Relaxed structures: SnPt3S8

Biaxial strain was applied to SnPt3S8 in the (100) plane. Positive strain is tensile. Indices refer to the conventional cell of the ordered crystal (C2/m). On the hexagonal axes of the simpler crystal in which Sn and Pt aren't told apart, (100) is of the type {0001}. The atoms and the rest of the lattice relaxed, so that the only stress is the imposed one.

SnPt3S8 (C2/m), -2.4% biaxial strain in the (100) plane, relaxed in r2SCAN+rVV10 (VASP):
{"group": "C2/m", "cell": {"a": 23.256, "b": 3.492, "c": 6.04, "beta": 104.83}, "sites": [["Pt", "2d", 0, 0.5, 0.5], ["Pt", "4i", 0.2497, 0, 0.2497], ["S", "4i", 0.06, 0, 0.7084], ["S", "4i", 0.0643, 0.5, 0.2486], ["S", "4i", 0.1934, 0.5, 0.0268], ["S", "4i", 0.1942, 0, 0.5294], ["Sn", "2a", 0, 0, 0]]}

SnPt3S8 (C2/m), -2.4% biaxial strain in the (100) plane, relaxed in rev-vdW-DF2 (VASP):
{"group": "C2/m", "cell": {"a": 22.607, "b": 3.522, "c": 6.095, "beta": 105.37}, "sites": [["Pt", "2d", 0, 0.5, 0.5], ["Pt", "4i", 0.2495, 0, 0.2495], ["S", "4i", 0.0619, 0, 0.7093], ["S", "4i", 0.0667, 0.5, 0.2523], ["S", "4i", 0.1917, 0.5, 0.0249], ["S", "4i", 0.1927, 0, 0.5283], ["Sn", "2a", 0, 0, 0]]}

SnPt3S8 (C2/m), -1.2% biaxial strain in the (100) plane, relaxed in r2SCAN+rVV10 (VASP):
{"group": "C2/m", "cell": {"a": 22.868, "b": 3.535, "c": 6.114, "beta": 105.3}, "sites": [["Pt", "2d", 0, 0.5, 0.5], ["Pt", "4i", 0.2496, 0, 0.2497], ["S", "4i", 0.0602, 0, 0.7082], ["S", "4i", 0.0646, 0.5, 0.2497], ["S", "4i", 0.1934, 0.5, 0.0267], ["S", "4i", 0.1942, 0, 0.5294], ["Sn", "2a", 0, 0, 0]]}

SnPt3S8 (C2/m), -1.2% biaxial strain in the (100) plane, relaxed in rev-vdW-DF2 (VASP):
{"group": "C2/m", "cell": {"a": 22.165, "b": 3.565, "c": 6.17, "beta": 105.92}, "sites": [["Pt", "2d", 0, 0.5, 0.5], ["Pt", "4i", 0.2495, 0, 0.2494], ["S", "4i", 0.0624, 0, 0.7094], ["S", "4i", 0.0673, 0.5, 0.2536], ["S", "4i", 0.1915, 0.5, 0.0245], ["S", "4i", 0.1927, 0, 0.5282], ["Sn", "2a", 0, 0, 0]]}

SnPt3S8 (C2/m), +1.2% biaxial strain in the (100) plane, relaxed in r2SCAN+rVV10 (VASP):
{"group": "C2/m", "cell": {"a": 22.061, "b": 3.621, "c": 6.263, "beta": 106.32}, "sites": [["Pt", "2d", 0, 0.5, 0.5], ["Pt", "4i", 0.2496, 0, 0.2496], ["S", "4i", 0.0609, 0, 0.708], ["S", "4i", 0.0655, 0.5, 0.252], ["S", "4i", 0.1932, 0.5, 0.0262], ["S", "4i", 0.1942, 0, 0.5292], ["Sn", "2a", 0, 0, 0]]}

SnPt3S8 (C2/m), +1.2% biaxial strain in the (100) plane, relaxed in rev-vdW-DF2 (VASP):
{"group": "C2/m", "cell": {"a": 21.266, "b": 3.652, "c": 6.319, "beta": 107.1}, "sites": [["Pt", "2d", 0, 0.5, 0.5], ["Pt", "4i", 0.2494, 0, 0.2492], ["S", "4i", 0.0636, 0, 0.7098], ["S", "4i", 0.0686, 0.5, 0.2564], ["S", "4i", 0.1908, 0.5, 0.0237], ["S", "4i", 0.1923, 0, 0.5275], ["Sn", "2a", 0, 0, 0]]}

SnPt3S8 (C2/m), +2.4% biaxial strain in the (100) plane, relaxed in r2SCAN+rVV10 (VASP):
{"group": "C2/m", "cell": {"a": 21.636, "b": 3.664, "c": 6.337, "beta": 106.88}, "sites": [["Pt", "2d", 0, 0.5, 0.5], ["Pt", "4i", 0.2495, 0, 0.2496], ["S", "4i", 0.0615, 0, 0.7081], ["S", "4i", 0.066, 0.5, 0.2532], ["S", "4i", 0.1929, 0.5, 0.0259], ["S", "4i", 0.1941, 0, 0.529], ["Sn", "2a", 0, 0, 0]]}

SnPt3S8 (C2/m), +2.4% biaxial strain in the (100) plane, relaxed in rev-vdW-DF2 (VASP):
{"group": "C2/m", "cell": {"a": 20.841, "b": 3.695, "c": 6.394, "beta": 107.73}, "sites": [["Pt", "2d", 0, 0.5, 0.5], ["Pt", "4i", 0.2494, 0, 0.2492], ["S", "4i", 0.0643, 0, 0.71], ["S", "4i", 0.0692, 0.5, 0.2578], ["S", "4i", 0.1905, 0.5, 0.0232], ["S", "4i", 0.1922, 0, 0.527], ["Sn", "2a", 0, 0, 0]]}

SnPt3S8 (C2/m), +2.4% biaxial strain in the (100) plane, other dimensions held, relaxed in r2SCAN+rVV10 (VASP):
{"group": "C2/m", "cell": {"a": 22.509, "b": 3.664, "c": 6.337, "beta": 106.16}, "sites": [["Pt", "2d", 0, 0.5, 0.5], ["Pt", "4i", 0.2497, 0, 0.2498], ["S", "4i", 0.0591, 0, 0.705], ["S", "4i", 0.0635, 0.5, 0.2508], ["S", "4i", 0.1953, 0.5, 0.0287], ["S", "4i", 0.1961, 0, 0.5308], ["Sn", "2a", 0, 0, 0]]}

SnPt3S8 (C2/m), +2.4% biaxial strain in the (100) plane, other dimensions held, relaxed in rev-vdW-DF2 (VASP):
{"group": "C2/m", "cell": {"a": 21.753, "b": 3.695, "c": 6.394, "beta": 106.87}, "sites": [["Pt", "2d", 0, 0.5, 0.5], ["Pt", "4i", 0.2496, 0, 0.2496], ["S", "4i", 0.0615, 0, 0.7063], ["S", "4i", 0.0664, 0.5, 0.2551], ["S", "4i", 0.1932, 0.5, 0.0265], ["S", "4i", 0.1943, 0, 0.5293], ["Sn", "2a", 0, 0, 0]]}
